Relaxed structures: Ni2GaBi

Biaxial strain was applied to Ni2GaBi in the (001) plane. Positive strain is tensile. Indices refer to the conventional cell of the ordered crystal (Pmn21). The atoms and the rest of the lattice relaxed, so that the only stress is the imposed one.

Ni2GaBi (Pmn21), -1.6% biaxial strain in the (001) plane, relaxed in PBE (VASP):
{"group": "Pmn2_1", "cell": {"a": 3.983, "b": 6.128, "c": 5.305}, "sites": [["Bi", "2a", 0, 0.4197, 0.1264], ["Ga", "2a", 0, 0.9237, 0.3589], ["Ni", "2a", 0, 0.2313, 0.655], ["Ni", "2a", 0, 0.8384, 0.8597]]}

Ni2GaBi (Pmn21), -0.8% biaxial strain in the (001) plane, relaxed in PBE (VASP):
{"group": "Pmn2_1", "cell": {"a": 4.015, "b": 6.178, "c": 5.238}, "sites": [["Bi", "2a", 0, 0.4187, 0.1297], ["Ga", "2a", 0, 0.9222, 0.3575], ["Ni", "2a", 0, 0.2315, 0.6524], ["Ni", "2a", 0, 0.8436, 0.8603]]}

Ni2GaBi (Pmn21), +0.8% biaxial strain in the (001) plane, relaxed in PBE (VASP):
{"group": "Pmn2_1", "cell": {"a": 4.08, "b": 6.278, "c": 5.135}, "sites": [["Bi", "2a", 0, 0.4164, 0.1339], ["Ga", "2a", 0, 0.9205, 0.3559], ["Ni", "2a", 0, 0.2302, 0.6494], ["Ni", "2a", 0, 0.8506, 0.8609]]}

Ni2GaBi (Pmn21), +1.6% biaxial strain in the (001) plane, relaxed in PBE (VASP):
{"group": "Pmn2_1", "cell": {"a": 4.112, "b": 6.328, "c": 5.093}, "sites": [["Bi", "2a", 0, 0.4151, 0.1354], ["Ga", "2a", 0, 0.9198, 0.3553], ["Ni", "2a", 0, 0.2291, 0.6483], ["Ni", "2a", 0, 0.8535, 0.861]]}

Ni2GaBi (Pmn21), +1.6% biaxial strain in the (001) plane, other dimensions held, relaxed in PBE (VASP):
{"group": "Pmn2_1", "cell": {"a": 4.112, "b": 6.328, "c": 5.183}, "sites": [["Bi", "2a", 0, 0.4155, 0.1337], ["Ga", "2a", 0, 0.9211, 0.3544], ["Ni", "2a", 0, 0.2271, 0.6494], ["Ni", "2a", 0, 0.8518, 0.8625]]}
